Relaxed structures: InGaAs2

In InGaAs2, one Ga atom in 8 was replaced by Cd or Sn. All runs used one cell of 32 atoms, in which the atoms and the lattice relaxed.

Cd substituting for Ga in InGaAs2 (P-4m2), 1 in 8, relaxed in PBE (GPAW):
{"group": "I-42m", "cell": {"a": 11.973, "c": 12.011}, "sites": [["As", "8i", 0.1229, 0.1229, 0.6181], ["As", "8i", 0.1312, 0.1312, 0.12], ["As", "16j", 0.1242, 0.3743, 0.8854], ["Cd", "2a", 0, 0, 0], ["Ga", "2b", 0, 0, 0.5], ["Ga", "4c", 0, 0.5, 0], ["Ga", "8i", 0.2474, 0.2474, 0.5029], ["In", "16j", 0.002, 0.2515, 0.2504]]}

Sn substituting for Ga in InGaAs2 (P-4m2), 1 in 8, relaxed in PBE (GPAW):
{"group": "I-42m", "cell": {"a": 12.017, "c": 12.056}, "sites": [["As", "8i", 0.124, 0.124, 0.6162], ["As", "8i", 0.1327, 0.1327, 0.1231], ["As", "16j", 0.1244, 0.375, 0.8847], ["Ga", "2b", 0, 0, 0.5], ["Ga", "4c", 0, 0.5, 0], ["Ga", "8i", 0.247, 0.247, 0.4986], ["In", "16j", 0.0017, 0.2527, 0.7476], ["Sn", "2a", 0, 0, 0]]}
